Ta4V4AlSn3 (P2/m)

Ta4V4AlSn3 was modelled from TaVGa (Imma) by replacing Ga by Sn, then replacing 25% of the Sn by Al in an ordered pattern.

Structure relaxed by r2SCAN in a DFT program. Relaxed separately: PBEsol and the machine-learned potential MACE-MPA-0.

Computing times, on virtual CPUs of a shared AMD EPYC server
Method | k-points | One run
r2SCAN | 6×6×5 | 2.3 min on 1 CPU
PBEsol | 6×6×5 | 78 s on 1 CPU
r2SCAN+D3(BJ) | 6×6×5 | 93 s on 1 CPU
MACE-MPA-0 | n/a | under 1 s on 1 CPU
One run is the wall time to compute the 12-atom cell from scratch, at fixed geometry with those k-points, plus any analysis of its bands, orbitals and charges, which differs between methods.

The density of states is a broadened average over interpolated bands, and can be 20% or more from the value at the Fermi level itself.

Property | r2SCAN | PBEsol | MACE-MPA-0
Formation energy (eV/atom) | 0.022 | 0.021 | −0.008
Volume per atom (Å³) | 16.87 | 16.57 | 17.62
Bulk modulus (GPa) | n/a | 178 | 143
Density of states within 0.4 eV of E_F (states/eV per atom) | 0.75 | 0.85 | n/a
Shear modulus (GPa) | n/a | 79 | 80
Debye temperature from elasticity (K) | n/a | 351 | 354

It has no band gap in r2SCAN, and the states at the Fermi level are mainly V d and Ta d.

At 0 K, r2SCAN finds no imaginary vibration at the zone centre. In r2SCAN it is unstable against its elements.

The crystal is monoclinic (P2/m). Its primitive cell in fractional coordinates:
a, b, c = 5.072, 5.445, 7.333 Å; α, β, γ = 89.28°, 90°, 90°
V 0.7541 0.2591 0.2469
V 0.2459 0.7409 0.7531
V 0.7541 0.7409 0.7531
V 0.2459 0.2591 0.2469
Al 0 0.5 0
Sn 0.5 0 0.5
Sn 0 0 0
Sn 0.5 0.5 0.5
Ta 0.5 0.7412 0.1144
Ta 0 0.2534 0.6298
Ta 0 0.7466 0.3702
Ta 0.5 0.2589 0.8856